Relaxed structures: Sn

The outermost plane of Sn on both faces of a (100) film of Sn was replaced by In or Sb. The film has 8 atoms in its cell. They relaxed, at the in-plane lattice that an earlier step gave it.

A (100) film of Sn, about 12 Å thick, relaxed in PBE (GPAW):
8
Lattice="3.2267 0 0 0 6.0529 0 0 0 21.6463" pbc="T T F"
Sn 0.805 0 6.614
Sn 0.809 3.026 6.614
Sn 2.421 0 9.365
Sn 2.419 3.026 9.365
Sn 0.806 0 12.281
Sn 0.807 3.026 12.281
Sn 2.422 0 15.033
Sn 2.418 3.026 15.033

A (100) film of Sn, about 12 Å thick, with In for the outermost Sn, relaxed in PBE (GPAW):
8
Lattice="3.2267 0 0 0 6.0529 0 0 0 21.4133" pbc="T T F"
In 0.805 0 6.459
In 0.808 3.026 6.459
Sn 2.419 0 9.277
Sn 2.421 3.026 9.277
Sn 0.808 0 12.137
Sn 0.806 3.026 12.137
In 2.421 0 14.954
In 2.419 3.026 14.954

A (100) film of Sn, about 12 Å thick, with Sb for the outermost Sn, relaxed in PBE (GPAW):
8
Lattice="3.2267 0 0 0 6.0529 0 0 0 21.4133" pbc="T T F"
Sb 1.121 0 6.44
Sb 0.492 3.026 6.44
Sn 2.101 0 9.234
Sn 2.739 3.026 9.234
Sn 1.126 0 12.18
Sn 0.487 3.026 12.18
Sb 2.105 0 14.973
Sb 2.735 3.026 14.973
